Relaxed structures: AlB2N2P

In AlB2N2P, every Al atom was replaced by Ga or In. Each began in the structure of AlB2N2P, and the atoms and the lattice relaxed within its symmetry.

AlB2N2P (P3m1), relaxed in PBEsol (VASP):
{"group": "P3m1", "cell": {"a": 2.974, "c": 7.445}, "sites": [["Al", "1a", 0, 0, 0.6278], ["B", "1b", "1/3", "2/3", 0.0507], ["B", "1c", "2/3", "1/3", 0.3305], ["N", "1b", "1/3", "2/3", 0.2603], ["N", "1c", "2/3", "1/3", 0.5348], ["P", "1a", 0, 0, 0.946]]}

AlB2N2P (P3m1), relaxed in PBE (Quantum ESPRESSO):
{"group": "P3m1", "cell": {"a": 2.998, "c": 7.461}, "sites": [["Al", "1a", 0, 0, 0.6278], ["B", "1b", "1/3", "2/3", 0.0493], ["B", "1c", "2/3", "1/3", 0.3312], ["N", "1b", "1/3", "2/3", 0.2598], ["N", "1c", "2/3", "1/3", 0.5355], ["P", "1a", 0, 0, 0.9464]]}

AlB2N2P (P3m1), relaxed in r2SCAN+SOC (VASP):
{"group": "P3m1", "cell": {"a": 2.988, "c": 7.422}, "sites": [["Al", "1a", 0, 0, 0.6272], ["B", "1b", "1/3", "2/3", 0.0484], ["B", "1c", "2/3", "1/3", 0.3316], ["N", "1b", "1/3", "2/3", 0.2602], ["N", "1c", "2/3", "1/3", 0.5368], ["P", "1a", 0, 0, 0.946]]}

GaB2N2P (P3m1), unstable to distortion according to a learned potential, relaxed in PBEsol (VASP):
{"group": "P3m1", "cell": {"a": 3.003, "c": 7.434}, "sites": [["B", "1b", "1/3", "2/3", 0.0488], ["B", "1c", "2/3", "1/3", 0.3294], ["Ga", "1a", 0, 0, 0.6349], ["N", "1b", "1/3", "2/3", 0.2586], ["N", "1c", "2/3", "1/3", 0.5308], ["P", "1a", 0, 0, 0.9475]]}

GaB2N2P (P3m1), unstable to distortion according to a learned potential, relaxed in PBE (Quantum ESPRESSO):
{"group": "P3m1", "cell": {"a": 3.031, "c": 7.484}, "sites": [["B", "1b", "1/3", "2/3", 0.0486], ["B", "1c", "2/3", "1/3", 0.3299], ["Ga", "1a", 0, 0, 0.6351], ["N", "1b", "1/3", "2/3", 0.2579], ["N", "1c", "2/3", "1/3", 0.53], ["P", "1a", 0, 0, 0.9486]]}

GaB2N2P (P3m1), unstable to distortion according to a learned potential, relaxed in r2SCAN+SOC (VASP):
{"group": "P3m1", "cell": {"a": 3.017, "c": 7.438}, "sites": [["B", "1b", "1/3", "2/3", 0.0477], ["B", "1c", "2/3", "1/3", 0.3304], ["Ga", "1a", 0, 0, 0.6349], ["N", "1b", "1/3", "2/3", 0.2581], ["N", "1c", "2/3", "1/3", 0.5312], ["P", "1a", 0, 0, 0.9478]]}

InB2N2P (P3m1), unstable to distortion according to a learned potential, relaxed in PBEsol (VASP):
{"group": "P3m1", "cell": {"a": 3.122, "c": 7.796}, "sites": [["B", "1b", "1/3", "2/3", 0.0548], ["B", "1c", "2/3", "1/3", 0.3247], ["In", "1a", 0, 0, 0.6433], ["N", "1b", "1/3", "2/3", 0.253], ["N", "1c", "2/3", "1/3", 0.5109], ["P", "1a", 0, 0, 0.9634]]}

InB2N2P (P3m1), unstable to distortion according to a learned potential, relaxed in PBE (Quantum ESPRESSO):
{"group": "P3m1", "cell": {"a": 3.155, "c": 7.853}, "sites": [["B", "1b", "1/3", "2/3", 0.0549], ["B", "1c", "2/3", "1/3", 0.3253], ["In", "1a", 0, 0, 0.6429], ["N", "1b", "1/3", "2/3", 0.2523], ["N", "1c", "2/3", "1/3", 0.5102], ["P", "1a", 0, 0, 0.9644]]}

InB2N2P (P3m1), unstable to distortion according to a learned potential, relaxed in r2SCAN+SOC (VASP):
{"group": "P3m1", "cell": {"a": 3.143, "c": 7.801}, "sites": [["B", "1b", "1/3", "2/3", 0.0543], ["B", "1c", "2/3", "1/3", 0.326], ["In", "1a", 0, 0, 0.6423], ["N", "1b", "1/3", "2/3", 0.2526], ["N", "1c", "2/3", "1/3", 0.5114], ["P", "1a", 0, 0, 0.9634]]}

GaB2N2P (P3m1), held on the lattice of AlB2N2P, relaxed in r2SCAN (VASP):
{"group": "P3m1", "cell": {"a": 2.987, "c": 7.422}, "sites": [["B", "1b", "1/3", "2/3", 0.048], ["B", "1c", "2/3", "1/3", 0.3299], ["Ga", "1a", 0, 0, 0.6356], ["N", "1b", "1/3", "2/3", 0.2583], ["N", "1c", "2/3", "1/3", 0.5308], ["P", "1a", 0, 0, 0.9474]]}

GaB2N2P (P3m1), held on the lattice of AlB2N2P, relaxed in PBEsol (VASP):
{"group": "P3m1", "cell": {"a": 2.974, "c": 7.444}, "sites": [["B", "1b", "1/3", "2/3", 0.0494], ["B", "1c", "2/3", "1/3", 0.329], ["Ga", "1a", 0, 0, 0.6357], ["N", "1b", "1/3", "2/3", 0.2587], ["N", "1c", "2/3", "1/3", 0.5302], ["P", "1a", 0, 0, 0.9471]]}

GaB2N2P (P3m1), held on the lattice of AlB2N2P, relaxed in PBE (Quantum ESPRESSO):
{"group": "P3m1", "cell": {"a": 2.998, "c": 7.462}, "sites": [["B", "1b", "1/3", "2/3", 0.0489], ["B", "1c", "2/3", "1/3", 0.3293], ["Ga", "1a", 0, 0, 0.636], ["N", "1b", "1/3", "2/3", 0.2581], ["N", "1c", "2/3", "1/3", 0.5297], ["P", "1a", 0, 0, 0.9481]]}

GaB2N2P (P3m1), held on the lattice of AlB2N2P, relaxed in r2SCAN+SOC (VASP):
{"group": "P3m1", "cell": {"a": 2.988, "c": 7.422}, "sites": [["B", "1b", "1/3", "2/3", 0.048], ["B", "1c", "2/3", "1/3", 0.3299], ["Ga", "1a", 0, 0, 0.6357], ["N", "1b", "1/3", "2/3", 0.2583], ["N", "1c", "2/3", "1/3", 0.5308], ["P", "1a", 0, 0, 0.9474]]}
